Crystal record: ScSn2 (Cmcm)

ScSn2 was built from ScGe2 (Cmcm) by replacing Ge by Sn.

Structure relaxed by r2SCAN in our DFT code. Relaxed separately: PBEsol (our DFT code), the machine-learned potential PET-OMAD-S and r2SCAN+D3(BJ) (our DFT code).

Computing times, on virtual CPUs of a shared AMD EPYC server
Method | k-points | One run
r2SCAN (our DFT code) | 9×9×9 | 1.8 min on 1 CPU
PBEsol (our DFT code) | 9×9×9 | 72 s on 1 CPU
SCAN+rVV10 (VASP) | 9×9×9 | not given
r2SCAN+D3(BJ) (our DFT code) | 9×9×9 | 53 s on 1 CPU
HSE06 (our DFT code) | 7×7×7 | 81 s on 6 CPUs
HSEsol (our DFT code) | 7×7×7 | 89 s on 6 CPUs
PET-OMAD-S | n/a | 1 s on 1 CPU
One run is the wall time to compute the 6-atom cell from scratch, at fixed geometry with those k-points, plus any analysis of its bands, orbitals and charges, which differs between methods.

The density of states is a broadened average over interpolated bands, and can be 20% or more from the value at the Fermi level itself.

The crystal is orthorhombic (Cmcm). Its primitive cell in POSCAR format:
ScSn2
1.0
0 0 -4.2311
-4.2392 0 0
-2.1196 7.8936 0
Sc Sn
2 4
Direct
0.75 0.9011 0.1978
0.25 0.0989 0.8022
0.75 0.5646 0.8707
0.25 0.4354 0.1293
0.75 0.2509 0.4981
0.25 0.7491 0.5019

Property | r2SCAN | PBEsol | PET-OMAD-S | r2SCAN+D3(BJ)
Formation energy (eV/atom) | −0.488 | −0.568 | −0.567 | −0.538
Volume per atom (Å³) | 23.60 | 22.84 | 22.71 | 23.11
Bulk modulus (GPa) | n/a | n/a | 68 | n/a
Density of states at E_F (states/eV per atom) | 0.44 | 0.48 | n/a | 0.43
Shear modulus (GPa) | n/a | n/a | 39 | n/a
Debye temperature from elasticity (K) | n/a | n/a | 277 | n/a
Highest phonon at Γ (cm⁻¹) | 218 | 221 | 214 | n/a

It has no band gap in r2SCAN, and the states at the Fermi level are mainly Sc d and Sn p. It has none in HSE06 or HSEsol either.

A sample of this composition has been made, with a cell that fits I41/amd (Pani et al., 1995).

At 0 K, r2SCAN finds no imaginary vibration at the zone centre.